Relaxed structures: Mg2SeTe

Biaxial strain was applied to Mg2SeTe in the (001) plane. Positive strain is tensile. Indices refer to the conventional cell of the ordered crystal (I-42d). The atoms and the rest of the lattice relaxed, so that the only stress is the imposed one.

Mg2SeTe (I-42d), relaxed in vdW-DF-cx (SIESTA):
{"group": "I-42d", "cell": {"a": 6.246, "c": 12.435}, "sites": [["Mg", "8d", 0.2243, 0.75, 0.625], ["Se", "4b", 0, 0, 0.5], ["Te", "4a", 0, 0, 0]]}

Mg2SeTe (I-42d), -2.4% biaxial strain in the (001) plane, relaxed in r2SCAN (our DFT code):
{"group": "I-42d", "cell": {"a": 6.061, "c": 12.752}, "sites": [["Mg", "8d", 0.2222, 0.75, 0.625], ["Se", "4b", 0, 0, 0.5], ["Te", "4a", 0, 0, 0]]}

Mg2SeTe (I-42d), -2.4% biaxial strain in the (001) plane, relaxed in PBEsol (our DFT code):
{"group": "I-42d", "cell": {"a": 6.044, "c": 12.725}, "sites": [["Mg", "8d", 0.2222, 0.75, 0.625], ["Se", "4b", 0, 0, 0.5], ["Te", "4a", 0, 0, 0]]}

Mg2SeTe (I-42d), -2.4% biaxial strain in the (001) plane, relaxed in vdW-DF-cx (SIESTA):
{"group": "I-42d", "cell": {"a": 6.098, "c": 12.824}, "sites": [["Mg", "8d", 0.2237, 0.75, 0.625], ["Se", "4b", 0, 0, 0.5], ["Te", "4a", 0, 0, 0]]}

Mg2SeTe (I-42d), -1.2% biaxial strain in the (001) plane, relaxed in r2SCAN (our DFT code):
{"group": "I-42d", "cell": {"a": 6.136, "c": 12.564}, "sites": [["Mg", "8d", 0.2226, 0.75, 0.625], ["Se", "4b", 0, 0, 0.5], ["Te", "4a", 0, 0, 0]]}

Mg2SeTe (I-42d), -1.2% biaxial strain in the (001) plane, relaxed in PBEsol (our DFT code):
{"group": "I-42d", "cell": {"a": 6.118, "c": 12.529}, "sites": [["Mg", "8d", 0.2226, 0.75, 0.625], ["Se", "4b", 0, 0, 0.5], ["Te", "4a", 0, 0, 0]]}

Mg2SeTe (I-42d), -1.2% biaxial strain in the (001) plane, relaxed in vdW-DF-cx (SIESTA):
{"group": "I-42d", "cell": {"a": 6.173, "c": 12.629}, "sites": [["Mg", "8d", 0.2241, 0.75, 0.625], ["Se", "4b", 0, 0, 0.5], ["Te", "4a", 0, 0, 0]]}

Mg2SeTe (I-42d), +1.2% biaxial strain in the (001) plane, relaxed in r2SCAN (our DFT code):
{"group": "I-42d", "cell": {"a": 6.285, "c": 12.163}, "sites": [["Mg", "8d", 0.2232, 0.75, 0.625], ["Se", "4b", 0, 0, 0.5], ["Te", "4a", 0, 0, 0]]}

Mg2SeTe (I-42d), +1.2% biaxial strain in the (001) plane, relaxed in PBEsol (our DFT code):
{"group": "I-42d", "cell": {"a": 6.267, "c": 12.108}, "sites": [["Mg", "8d", 0.2232, 0.75, 0.625], ["Se", "4b", 0, 0, 0.5], ["Te", "4a", 0, 0, 0]]}

Mg2SeTe (I-42d), +1.2% biaxial strain in the (001) plane, relaxed in vdW-DF-cx (SIESTA):
{"group": "I-42d", "cell": {"a": 6.323, "c": 12.224}, "sites": [["Mg", "8d", 0.2246, 0.75, 0.625], ["Se", "4b", 0, 0, 0.5], ["Te", "4a", 0, 0, 0]]}

Mg2SeTe (I-42d), +2.4% biaxial strain in the (001) plane, relaxed in r2SCAN (our DFT code):
{"group": "I-42d", "cell": {"a": 6.359, "c": 11.948}, "sites": [["Mg", "8d", 0.2234, 0.75, 0.625], ["Se", "4b", 0, 0, 0.5], ["Te", "4a", 0, 0, 0]]}

Mg2SeTe (I-42d), +2.4% biaxial strain in the (001) plane, relaxed in PBEsol (our DFT code):
{"group": "I-42d", "cell": {"a": 6.341, "c": 11.88}, "sites": [["Mg", "8d", 0.2235, 0.75, 0.625], ["Se", "4b", 0, 0, 0.5], ["Te", "4a", 0, 0, 0]]}

Mg2SeTe (I-42d), +2.4% biaxial strain in the (001) plane, relaxed in vdW-DF-cx (SIESTA):
{"group": "I-42d", "cell": {"a": 6.398, "c": 12.0}, "sites": [["Mg", "8d", 0.2247, 0.75, 0.625], ["Se", "4b", 0, 0, 0.5], ["Te", "4a", 0, 0, 0]]}

Mg2SeTe (I-42d), +2.4% biaxial strain in the (001) plane, other dimensions held, relaxed in r2SCAN (our DFT code):
{"group": "I-42d", "cell": {"a": 6.359, "c": 12.368}, "sites": [["Mg", "8d", 0.2235, 0.75, 0.625], ["Se", "4b", 0, 0, 0.5], ["Te", "4a", 0, 0, 0]]}

Mg2SeTe (I-42d), +2.4% biaxial strain in the (001) plane, other dimensions held, relaxed in PBEsol (our DFT code):
{"group": "I-42d", "cell": {"a": 6.341, "c": 12.324}, "sites": [["Mg", "8d", 0.2235, 0.75, 0.625], ["Se", "4b", 0, 0, 0.5], ["Te", "4a", 0, 0, 0]]}

Mg2SeTe (I-42d), +2.4% biaxial strain in the (001) plane, other dimensions held, relaxed in vdW-DF-cx (SIESTA):
{"group": "I-42d", "cell": {"a": 6.398, "c": 12.431}, "sites": [["Mg", "8d", 0.2248, 0.75, 0.625], ["Se", "4b", 0, 0, 0.5], ["Te", "4a", 0, 0, 0]]}
